Monoclinic AlIn5P2As3Sb from first principles

AlIn5P2As3Sb was modelled from In6P2As3Sb (Pmm2; itself made from In2PAs by substitution) by replacing 16.7% of the In by Al in an ordered pattern.

Method
r2SCAN: meta-GGA DFT (VASP), gave the structure
HSE06: hybrid DFT (VASP), at the r2SCAN geometry
PBEsol: plane-wave DFT (VASP), relaxed for itself

Computing times, on virtual CPUs of a shared Intel Xeon server
Method | k-points | One run
r2SCAN (VASP) | 6×2×5 | 4.4 min on 2 CPUs
PBEsol (VASP) | 6×2×5 | 3.2 min on 1 CPU
CAM-B3LYP (VASP) | 4×1×3 | 5.4 min on 8 CPUs
HSE06 (VASP) | 4×1×3 | 3 min on 8 CPUs
One run is the wall time to compute the 12-atom cell from scratch, at fixed geometry with those k-points, plus any analysis of its bands, orbitals and charges, which differs between methods.

Spin-orbit coupling is left out of the properties listed below, though the crystal holds Sb. The formation energy's elemental references include orthorhombic P.

Structure
The crystal is monoclinic (Pm). Its primitive cell in POSCAR format:
AlIn5P2As3Sb
1.0
4.261 0 0
0 12.8796 0.0035
0 0.0017 6.0071
P As Al In Sb
2 3 1 5 1
Direct
0 0.8399 0.5314
0 0.1566 0.4945
0.5 0.9898 0.9896
0.5 0.3247 0.9937
0.5 0.6863 0.9917
0.5 0.8375 0.7394
0 0.9929 0.2525
0.5 0.1589 0.7348
0 0.317 0.2477
0.5 0.5051 0.7824
0 0.6889 0.2513
0 0.5023 0.491

Properties
Band gap (eV): r2SCAN gives 0.17, HSE06 gives 0.47, PBEsol gives 0.00
Formation energy (eV/atom): r2SCAN gives −0.375, PBEsol gives −0.197
Volume per atom (Å³): r2SCAN gives 27.47, PBEsol gives 27.22
Bulk modulus (GPa): r2SCAN gives 61, PBEsol gives 58

The r2SCAN gap is so narrow that the bands may be crossed or inverted. CAM-B3LYP typically makes a semiconductor's gap 2.5 eV too wide. The hybrid CAM-B3LYP in the program VASP disagrees on the band gap, giving 2.71 eV. The tight-binding model GFN1-xTB has no result, as it failed a test of convergence.

Stability
At 0 K, PBEsol finds no imaginary vibration at the zone centre. Its r2SCAN energy of mixing from In6P2As3Sb and Al6P2As3Sb in the Pmm2 structure is +7 meV/atom.